Relaxed structures: CdHg3ZnSe5

Hydrostatic pressure was applied to CdHg3ZnSe5. The atoms and the lattice relaxed at each pressure.

CdHg3ZnSe5 (Imm2), relaxed in SOGGA11 (VASP):
{"group": "Imm2", "cell": {"a": 4.409, "b": 4.411, "c": 31.536}, "sites": [["Cd", "2b", 0, 0.5, 0.5019], ["Hg", "2b", 0, 0.5, 0.1051], ["Hg", "2b", 0, 0.5, 0.2946], ["Hg", "2b", 0, 0.5, 0.8986], ["Se", "2a", 0, 0, 0.0531], ["Se", "2a", 0, 0, 0.2421], ["Se", "2a", 0, 0, 0.4507], ["Se", "2a", 0, 0, 0.6575], ["Se", "2a", 0, 0, 0.8466], ["Zn", "2b", 0, 0.5, 0.6997]]}

CdHg3ZnSe5 (Imm2), relaxed in r2SCAN+SOC (our DFT code):
{"group": "Imm2", "cell": {"a": 4.269, "b": 4.269, "c": 30.448}, "sites": [["Cd", "2b", 0, 0.5, 0.4981], ["Hg", "2b", 0, 0.5, 0.1016], ["Hg", "2b", 0, 0.5, 0.7056], ["Hg", "2b", 0, 0.5, 0.8946], ["Se", "2a", 0, 0, 0.0494], ["Se", "2a", 0, 0, 0.2579], ["Se", "2a", 0, 0, 0.4467], ["Se", "2a", 0, 0, 0.6536], ["Se", "2a", 0, 0, 0.8423], ["Zn", "2b", 0, 0.5, 0.3001]]}

CdHg3ZnSe5 (Imm2), at 2 GPa, relaxed in r2SCAN (our DFT code):
{"group": "Imm2", "cell": {"a": 4.224, "b": 4.224, "c": 30.228}, "sites": [["Cd", "2a", 0, 0, 0.4979], ["Hg", "2a", 0, 0, 0.1014], ["Hg", "2a", 0, 0, 0.7059], ["Hg", "2a", 0, 0, 0.8945], ["Se", "2b", 0, 0.5, 0.0491], ["Se", "2b", 0, 0.5, 0.2584], ["Se", "2b", 0, 0.5, 0.4468], ["Se", "2b", 0, 0.5, 0.6537], ["Se", "2b", 0, 0.5, 0.842], ["Zn", "2a", 0, 0, 0.3002]]}

CdHg3ZnSe5 (Imm2), at 2 GPa, relaxed in PBEsol (our DFT code):
{"group": "Imm2", "cell": {"a": 4.198, "b": 4.199, "c": 29.928}, "sites": [["Cd", "2b", 0, 0.5, 0.498], ["Hg", "2b", 0, 0.5, 0.1014], ["Hg", "2b", 0, 0.5, 0.7058], ["Hg", "2b", 0, 0.5, 0.8946], ["Se", "2a", 0, 0, 0.0491], ["Se", "2a", 0, 0, 0.2582], ["Se", "2a", 0, 0, 0.4469], ["Se", "2a", 0, 0, 0.6536], ["Se", "2a", 0, 0, 0.8422], ["Zn", "2b", 0, 0.5, 0.3002]]}

CdHg3ZnSe5 (Imm2), at 2 GPa, relaxed in SOGGA11 (VASP):
{"group": "Imm2", "cell": {"a": 4.335, "b": 4.336, "c": 31.09}, "sites": [["Cd", "2a", 0, 0, 0.5019], ["Hg", "2a", 0, 0, 0.1052], ["Hg", "2a", 0, 0, 0.2945], ["Hg", "2a", 0, 0, 0.8985], ["Se", "2b", 0, 0.5, 0.0532], ["Se", "2b", 0, 0.5, 0.2421], ["Se", "2b", 0, 0.5, 0.4506], ["Se", "2b", 0, 0.5, 0.6576], ["Se", "2b", 0, 0.5, 0.8465], ["Zn", "2a", 0, 0, 0.6998]]}

CdHg3ZnSe5 (Imm2), at 2 GPa, relaxed in r2SCAN+SOC (our DFT code):
{"group": "Imm2", "cell": {"a": 4.219, "b": 4.219, "c": 30.12}, "sites": [["Cd", "2b", 0, 0.5, 0.498], ["Hg", "2b", 0, 0.5, 0.1016], ["Hg", "2b", 0, 0.5, 0.7058], ["Hg", "2b", 0, 0.5, 0.8945], ["Se", "2a", 0, 0, 0.0494], ["Se", "2a", 0, 0, 0.2581], ["Se", "2a", 0, 0, 0.4467], ["Se", "2a", 0, 0, 0.6537], ["Se", "2a", 0, 0, 0.8422], ["Zn", "2b", 0, 0.5, 0.3002]]}

CdHg3ZnSe5 (Imm2), at 4 GPa, relaxed in r2SCAN (our DFT code):
{"group": "Imm2", "cell": {"a": 4.179, "b": 4.179, "c": 29.975}, "sites": [["Cd", "2a", 0, 0, 0.4979], ["Hg", "2a", 0, 0, 0.1014], ["Hg", "2a", 0, 0, 0.706], ["Hg", "2a", 0, 0, 0.8944], ["Se", "2b", 0, 0.5, 0.049], ["Se", "2b", 0, 0.5, 0.2585], ["Se", "2b", 0, 0.5, 0.4468], ["Se", "2b", 0, 0.5, 0.6537], ["Se", "2b", 0, 0.5, 0.8419], ["Zn", "2a", 0, 0, 0.3002]]}

CdHg3ZnSe5 (Imm2), at 4 GPa, relaxed in PBEsol (our DFT code):
{"group": "Imm2", "cell": {"a": 4.155, "b": 4.156, "c": 29.667}, "sites": [["Cd", "2a", 0, 0, 0.4979], ["Hg", "2a", 0, 0, 0.1014], ["Hg", "2a", 0, 0, 0.7059], ["Hg", "2a", 0, 0, 0.8945], ["Se", "2b", 0, 0.5, 0.049], ["Se", "2b", 0, 0.5, 0.2584], ["Se", "2b", 0, 0.5, 0.4469], ["Se", "2b", 0, 0.5, 0.6536], ["Se", "2b", 0, 0.5, 0.8421], ["Zn", "2a", 0, 0, 0.3003]]}

CdHg3ZnSe5 (Imm2), at 4 GPa, relaxed in r2SCAN+SOC (our DFT code):
{"group": "Imm2", "cell": {"a": 4.175, "b": 4.175, "c": 29.858}, "sites": [["Cd", "2a", 0, 0, 0.498], ["Hg", "2a", 0, 0, 0.1016], ["Hg", "2a", 0, 0, 0.7059], ["Hg", "2a", 0, 0, 0.8944], ["Se", "2b", 0, 0.5, 0.0494], ["Se", "2b", 0, 0.5, 0.2582], ["Se", "2b", 0, 0.5, 0.4466], ["Se", "2b", 0, 0.5, 0.6537], ["Se", "2b", 0, 0.5, 0.8421], ["Zn", "2a", 0, 0, 0.3002]]}

CdHg3ZnSe5 (Imm2), at 8 GPa, relaxed in r2SCAN (our DFT code):
{"group": "Imm2", "cell": {"a": 4.1, "b": 4.1, "c": 29.61}, "sites": [["Cd", "2b", 0, 0.5, 0.4979], ["Hg", "2b", 0, 0.5, 0.1015], ["Hg", "2b", 0, 0.5, 0.7061], ["Hg", "2b", 0, 0.5, 0.8943], ["Se", "2a", 0, 0, 0.049], ["Se", "2a", 0, 0, 0.2587], ["Se", "2a", 0, 0, 0.4468], ["Se", "2a", 0, 0, 0.6538], ["Se", "2a", 0, 0, 0.8417], ["Zn", "2b", 0, 0.5, 0.3003]]}

CdHg3ZnSe5 (Imm2), at 8 GPa, relaxed in PBEsol (our DFT code):
{"group": "Imm2", "cell": {"a": 4.081, "b": 4.082, "c": 29.272}, "sites": [["Cd", "2a", 0, 0, 0.4979], ["Hg", "2a", 0, 0, 0.1014], ["Hg", "2a", 0, 0, 0.7061], ["Hg", "2a", 0, 0, 0.8944], ["Se", "2b", 0, 0.5, 0.049], ["Se", "2b", 0, 0.5, 0.2586], ["Se", "2b", 0, 0.5, 0.4468], ["Se", "2b", 0, 0.5, 0.6537], ["Se", "2b", 0, 0.5, 0.8419], ["Zn", "2a", 0, 0, 0.3003]]}

CdHg3ZnSe5 (Imm2), at 8 GPa, relaxed in r2SCAN+SOC (our DFT code):
{"group": "Imm2", "cell": {"a": 4.099, "b": 4.1, "c": 29.469}, "sites": [["Cd", "2b", 0, 0.5, 0.4979], ["Hg", "2b", 0, 0.5, 0.1016], ["Hg", "2b", 0, 0.5, 0.706], ["Hg", "2b", 0, 0.5, 0.8943], ["Se", "2a", 0, 0, 0.0493], ["Se", "2a", 0, 0, 0.2585], ["Se", "2a", 0, 0, 0.4466], ["Se", "2a", 0, 0, 0.6538], ["Se", "2a", 0, 0, 0.8419], ["Zn", "2b", 0, 0.5, 0.3002]]}
